Relaxed structures: TiNb3CN3

A uniaxial stress strained TiNb3CN3 along [11-20]. Positive strain is tensile. The atoms and the rest of the lattice relaxed, so that the only stress is the imposed one.

TiNb3CN3 (P3m1), -1.2% uniaxial strain along [11-20], relaxed in r2SCAN (VASP):
{"group": "Cm", "cell": {"a": 5.289, "b": 3.015, "c": 10.723, "beta": 90.17}, "sites": [["C", "2a", 0.0008, 0, 0.0083], ["N", "2a", 0.1641, 0.5, 0.7499], ["N", "2a", 0.3354, 0, 0.2471], ["N", "2a", 0.4997, 0.5, 0.4973], ["Nb", "2a", 0.1678, 0.5, 0.3731], ["Nb", "2a", 0.3315, 0, 0.6209], ["Nb", "2a", 0.332, 0, 0.8878], ["Ti", "2a", 0.1687, 0.5, 0.1155]]}

TiNb3CN3 (P3m1), -1.2% uniaxial strain along [11-20], relaxed in PBEsol (VASP):
{"group": "Cm", "cell": {"a": 5.239, "b": 2.986, "c": 10.687, "beta": 90.14}, "sites": [["C", "2a", 0.0007, 0, 0.0084], ["N", "2a", 0.1639, 0.5, 0.7504], ["N", "2a", 0.3356, 0, 0.2464], ["N", "2a", 0.4998, 0.5, 0.4974], ["Nb", "2a", 0.1678, 0.5, 0.3732], ["Nb", "2a", 0.3316, 0, 0.6207], ["Nb", "2a", 0.332, 0, 0.8878], ["Ti", "2a", 0.1686, 0.5, 0.1157]]}

TiNb3CN3 (P3m1), -2.4% uniaxial strain along [11-20], relaxed in r2SCAN (VASP):
{"group": "Cm", "cell": {"a": 5.296, "b": 2.978, "c": 10.785, "beta": 90.28}, "sites": [["C", "2a", 0.0017, 0, 0.0085], ["N", "2a", 0.1613, 0.5, 0.7507], ["N", "2a", 0.3375, 0, 0.246], ["N", "2a", 0.4995, 0.5, 0.4973], ["Nb", "2a", 0.1685, 0.5, 0.3721], ["Nb", "2a", 0.3301, 0, 0.6218], ["Nb", "2a", 0.331, 0, 0.8881], ["Ti", "2a", 0.1704, 0.5, 0.1155]]}

TiNb3CN3 (P3m1), -2.4% uniaxial strain along [11-20], relaxed in PBEsol (VASP):
{"group": "Cm", "cell": {"a": 5.248, "b": 2.95, "c": 10.744, "beta": 90.23}, "sites": [["C", "2a", 0.0014, 0, 0.0085], ["N", "2a", 0.1611, 0.5, 0.751], ["N", "2a", 0.3379, 0, 0.2455], ["N", "2a", 0.4996, 0.5, 0.4975], ["Nb", "2a", 0.1687, 0.5, 0.3723], ["Nb", "2a", 0.3302, 0, 0.6215], ["Nb", "2a", 0.3309, 0, 0.8881], ["Ti", "2a", 0.1702, 0.5, 0.1156]]}

TiNb3CN3 (P3m1), -3.6% uniaxial strain along [11-20], relaxed in r2SCAN (VASP):
{"group": "Cm", "cell": {"a": 5.306, "b": 2.942, "c": 10.839, "beta": 90.4}, "sites": [["C", "2a", 0.0025, 0, 0.0087], ["N", "2a", 0.1583, 0.5, 0.7512], ["N", "2a", 0.3398, 0, 0.2451], ["N", "2a", 0.4992, 0.5, 0.4974], ["Nb", "2a", 0.1694, 0.5, 0.3715], ["Nb", "2a", 0.3285, 0, 0.6224], ["Nb", "2a", 0.3301, 0, 0.8883], ["Ti", "2a", 0.1722, 0.5, 0.1154]]}

TiNb3CN3 (P3m1), -3.6% uniaxial strain along [11-20], relaxed in PBEsol (VASP):
{"group": "Cm", "cell": {"a": 5.26, "b": 2.914, "c": 10.793, "beta": 90.32}, "sites": [["C", "2a", 0.0021, 0, 0.0087], ["N", "2a", 0.1579, 0.5, 0.7515], ["N", "2a", 0.3405, 0, 0.2448], ["N", "2a", 0.4994, 0.5, 0.4975], ["Nb", "2a", 0.1697, 0.5, 0.3717], ["Nb", "2a", 0.3286, 0, 0.622], ["Nb", "2a", 0.3299, 0, 0.8883], ["Ti", "2a", 0.1719, 0.5, 0.1157]]}

TiNb3CN3 (P3m1), -3.6% uniaxial strain along [11-20], other dimensions held, relaxed in r2SCAN (VASP):
{"group": "Cm", "cell": {"a": 5.285, "b": 2.942, "c": 10.654, "beta": 90.0}, "sites": [["C", "2a", 0.0018, 0, 0.9912], ["N", "2a", 0.1587, 0.5, 0.2493], ["N", "2a", 0.3402, 0, 0.7544], ["N", "2a", 0.4995, 0.5, 0.5027], ["Nb", "2a", 0.1699, 0.5, 0.6275], ["Nb", "2a", 0.3287, 0, 0.3787], ["Nb", "2a", 0.3305, 0, 0.1121], ["Ti", "2a", 0.1706, 0.5, 0.8841]]}

TiNb3CN3 (P3m1), -3.6% uniaxial strain along [11-20], other dimensions held, relaxed in PBEsol (VASP):
{"group": "Cm", "cell": {"a": 5.235, "b": 2.914, "c": 10.622, "beta": 90.0}, "sites": [["C", "2a", 0.0015, 0, 0.9911], ["N", "2a", 0.1585, 0.5, 0.2489], ["N", "2a", 0.3406, 0, 0.7551], ["N", "2a", 0.4997, 0.5, 0.5027], ["Nb", "2a", 0.17, 0.5, 0.6275], ["Nb", "2a", 0.3289, 0, 0.3788], ["Nb", "2a", 0.3304, 0, 0.112], ["Ti", "2a", 0.1705, 0.5, 0.8839]]}
